Relaxed structures: WVS2Te2

In WVS2Te2, the spins of the V atoms were started parallel, alternating in sign from one plane of V to the next, or absent. Indices refer to the conventional cell of the ordered crystal (P-6m2). The atoms, the lattice and the sizes of the moments relaxed in each state.

WVS2Te2 (P-6m2), spins ferromagnetic, relaxed in rev-vdW-DF2 (VASP):
{"group": "P-6m2", "cell": {"a": 3.345, "c": 12.791}, "sites": [["S", "2h", "1/3", "2/3", 0.1117], ["Te", "2g", 0, 0, 0.35], ["V", "1a", 0, 0, 0], ["W", "1d", "1/3", "2/3", 0.5]]}

WVS2Te2 (P-6m2), spins alternating (0001) planes, relaxed in rev-vdW-DF2 (VASP):
{"group": "P-6m2", "cell": {"a": 3.34, "c": 12.829}, "sites": [["S", "2h", "1/3", "2/3", 0.1115], ["Te", "2g", 0, 0, 0.3501], ["V", "1a", 0, 0, 0], ["W", "1d", "1/3", "2/3", 0.5]]}

WVS2Te2 (started in P-6m2), spins alternating (10-10) planes, relaxed in rev-vdW-DF2 (VASP):
{"group": "Amm2", "cell": {"a": 12.717, "b": 3.337, "c": 5.805}, "sites": [["S", "4c", 0.1117, 0, 0.3333], ["Te", "4c", 0.3491, 0, 0.0001], ["V", "2a", 0, 0, 0.0002], ["W", "2b", 0.5, 0, 0.3329]]}

WVS2Te2 (P-6m2), no spin, relaxed in rev-vdW-DF2 (VASP):
{"group": "P-6m2", "cell": {"a": 3.345, "c": 12.72}, "sites": [["S", "2h", "1/3", "2/3", 0.1116], ["Te", "2g", 0, 0, 0.3492], ["V", "1a", 0, 0, 0], ["W", "1d", "1/3", "2/3", 0.5]]}
